Monoclinic BaCoCu9Si4 from first principles

The starting structure is that of BaCu10P4 (C2/m), with the Cu on one of its sites replaced by Co, and P replaced by Si.

VASP relaxed the atoms and the lattice in PBE, with PBE PAW potentials (Si, Co, Cu, Ba_sv_GW), a 520 eV cutoff, Gaussian smearing of 0.1 eV and 7×3×7 k-points along the computed cell's own vectors. The spins are collinear and spin–orbit coupling is left out, so no moment has an orbital part. An atom's moment is the part within a sphere round it, so the atoms' moments needn't add up to the cell's.

Computing times, on virtual CPUs of a shared Intel Xeon server
Method | k-points | Work | Runs | Total CPU time
PBE (VASP) | 7×3×7 | 1 cell of 30 atoms, relaxed | 3 | 18 h
A total includes any relaxation, mostly from another method's geometry, and further runs for band edges, spin states, other properties or references, whose cells and meshes can differ.

The PBE formation energy is against the pure elements, each relaxed by the same method, and has no fitted corrections. In a test on known compounds, such values lay typically 0.05 eV per atom from measured enthalpies, and over 0.18 in one case of ten. It doesn't show whether the crystal is stable against other compounds.

Property | Method and value
Net spin moment of the 30-atom cell | PBE gives 0.00 μB
Formation energy | PBE gives −0.156 eV/atom
Volume | PBE gives 14.60 Å³ per atom

In PBE the state given has no atom with a moment of 0.1 μB or more, and no gap or one of under 0.1 eV. Its spins started with sizes of 2.5 μB on Co. The crystal was first relaxed from a start with parallel spins, and one other pattern of signs was then tried at that geometry. That ended with much the same moments as the first. An order that wasn't tried may lie lower. The relaxation kept the symmetry of the atoms and their starting spins. Any distortions of under 0.02 Å were then averaged out.

The crystal is monoclinic, C2/m (No. 12), with a = 23.008 Å, b = 3.895 Å, c = 9.780 Å, β = 92.4°. These and the sites are of the conventional cell, and the computed one has 30 atoms.

Element | Site | Position | Spin moment in PBE (μB)
Si | 4i | 0.6041, 0, 0.0394 | 0.00
Si | 4i | 0.3821, 0, 0.4983 | 0.00
Si | 4i | 0.2458, 0, 0.1891 | 0.00
Si | 4i | 0.0030, 0, 0.2446 | 0.00
Co | 4i | 0.0497, 0, 0.0489 | 0.00
Cu | 4i | 0.1455, 0, 0.1624 | 0.00
Cu | 4i | 0.2772, 0, 0.4288 | 0.00
Cu | 4i | 0.2954, 0, 0.6984 | 0.00
Cu | 4i | 0.1659, 0, 0.4301 | 0.00
Cu | 4i | 0.5777, 0, 0.2714 | 0.00
Cu | 4i | 0.4779, 0, 0.1168 | 0.00
Cu | 4i | 0.0543, 0, 0.4646 | 0.00
Cu | 4i | 0.7132, 0, 0.0381 | 0.00
Cu | 4i | 0.4744, 0, 0.3779 | 0.00
Ba | 4i | 0.1414, 0, 0.7799 | 0.00